Relaxed structures: Sn2Ge2SeTe3

Films of Sn2Ge2SeTe3 with (010) faces were cut to different thicknesses. Each has the bulk's composition, and bare surfaces. Indices refer to the conventional cell of the ordered crystal (Cm). The in-plane lattice was held at the bulk's, and all atoms relaxed.

Sn2Ge2SeTe3 (Cm), relaxed in PBE (VASP):
{"group": "Cm", "cell": {"a": 14.44, "b": 4.314, "c": 7.763, "beta": 101.65}, "sites": [["Ge", "2a", 0.2467, 0.5, 0.2486], ["Ge", "2a", 0.4973, 0.5, 0.0032], ["Se", "2a", 0.1247, 0, 0.3937], ["Sn", "2a", 0.0118, 0.5, 0.4875], ["Sn", "2a", 0.2457, 0, 0.7378], ["Te", "2a", 0.1136, 0.5, 0.9227], ["Te", "2a", 0.3604, 0, 0.1521], ["Te", "2a", 0.3787, 0.5, 0.6594]]}

The (010) surface of Sn2Ge2SeTe3 (Cm), 4.3 Å film, relaxed in PBE (VASP):
16
Lattice="7.7631 0.0003 0 -2.9163 14.1425 0 0 0 15.1572" pbc="T T F"
Te 6.266 1.865 6.41
Te -1.919 12.369 6.461
Sn 0.989 14.095 6.556
Sn 1.253 3.746 6.7
Te 0.885 8.705 6.656
Se 3.675 5.263 6.806
Ge 3.562 10.675 6.881
Ge 6.223 7.221 6.973
Ge 7.681 0.15 8.185
Ge 5.02 3.604 8.276
Se 2.217 12.334 8.351
Te 2.343 1.634 8.501
Sn -0.205 10.818 8.457
Sn 2.448 7.024 8.601
Te -0.46 5.298 8.696
Te 4.807 8.936 8.747

The (010) surface of Sn2Ge2SeTe3 (Cm), 6.5 Å film, relaxed in PBE (VASP):
24
Lattice="7.7631 0.0003 0 -2.9163 14.1425 0 0 0 17.3143" pbc="T T F"
Sn 1.468 3.722 6.502
Te 0.74 8.764 6.478
Te -2.054 12.398 6.543
Sn 4.046 0.034 6.594
Te 6.177 1.807 6.607
Se 3.577 5.193 6.732
Ge -1.302 7.226 6.784
Ge 3.667 10.875 6.874
Ge 7.48 0.092 8.657
Te 2.351 1.654 8.657
Ge 4.817 3.544 8.657
Te -0.308 5.174 8.657
Sn 2.33 6.946 8.657
Te 4.876 8.846 8.657
Sn -0.383 10.682 8.657
Se 2.223 12.416 8.657
Ge 3.667 10.875 10.441
Ge -1.302 7.226 10.531
Se 3.577 5.193 10.583
Sn 4.046 0.034 10.721
Te 6.177 1.807 10.707
Sn 1.468 3.722 10.813
Te 0.74 8.764 10.836
Te -2.054 12.398 10.771

The (010) surface of Sn2Ge2SeTe3 (Cm), 8.6 Å film, relaxed in PBE (VASP):
32
Lattice="7.7631 0.0003 0 -2.9163 14.1425 0 0 0 19.4715" pbc="T T F"
Te 0.888 8.717 6.408
Te -1.968 12.406 6.407
Te 6.221 1.84 6.46
Sn 1.298 3.767 6.551
Sn 1.021 14.073 6.634
Se 3.669 5.203 6.651
Ge -1.456 7.26 6.785
Ge 3.593 10.758 6.894
Ge 7.638 0.113 8.247
Ge 4.996 3.628 8.268
Sn -0.236 10.719 8.344
Sn 2.431 7.02 8.412
Te 2.295 1.695 8.481
Se 2.218 12.323 8.494
Te -0.436 5.328 8.555
Te 4.85 8.886 8.642
Te 6.308 1.814 10.83
Te -1.894 12.399 10.916
Se 3.676 5.252 10.978
Te 0.836 8.766 10.991
Sn 1.222 3.647 11.127
Sn 0.973 14.092 11.059
Ge 6.18 7.185 11.224
Ge 3.538 10.699 11.203
Ge 5.052 3.687 12.578
Ge 0.002 0.189 12.686
Sn 2.479 7.002 12.838
Se 2.211 12.275 12.82
Sn -0.16 10.838 12.921
Te 4.763 8.911 13.011
Te 2.346 1.646 13.063
Te -0.51 5.335 13.065

The (010) surface of Sn2Ge2SeTe3 (Cm), 10.8 Å film, relaxed in PBE (VASP):
40
Lattice="7.7631 0.0003 0 -2.9163 14.1425 0 0 0 21.6286" pbc="T T F"
Te 0.787 8.748 6.433
Sn 1.411 3.731 6.542
Te -2.08 12.452 6.48
Te 6.178 1.849 6.611
Sn 1.108 14.063 6.627
Se 3.631 5.172 6.768
Ge -1.384 7.29 6.755
Ge 3.605 10.833 6.879
Ge 7.566 0.095 8.498
Te 2.345 1.627 8.536
Ge 4.941 3.555 8.522
Sn -0.311 10.734 8.479
Te -0.4 5.296 8.576
Sn 2.39 6.971 8.59
Se 2.237 12.344 8.603
Te 4.848 8.907 8.679
Te 6.21 1.797 10.814
Sn 1.314 3.681 10.814
Se 3.445 5.276 10.814
Ge -1.331 7.221 10.814
Te 0.786 8.827 10.814
Ge 3.837 10.73 10.814
Te -1.913 12.431 10.814
Sn 1.124 14.116 10.814
Te 4.848 8.907 12.949
Sn 2.39 6.971 13.038
Se 2.237 12.344 13.026
Ge 7.566 0.095 13.13
Te 2.345 1.627 13.093
Ge 4.941 3.555 13.107
Te -0.4 5.296 13.053
Sn -0.311 10.734 13.15
Ge 3.605 10.833 14.75
Se 3.631 5.172 14.86
Ge -1.384 7.29 14.873
Te 6.178 1.849 15.018
Sn 1.108 14.063 15.002
Sn 1.411 3.731 15.087
Te -2.08 12.452 15.149
Te 0.787 8.748 15.196
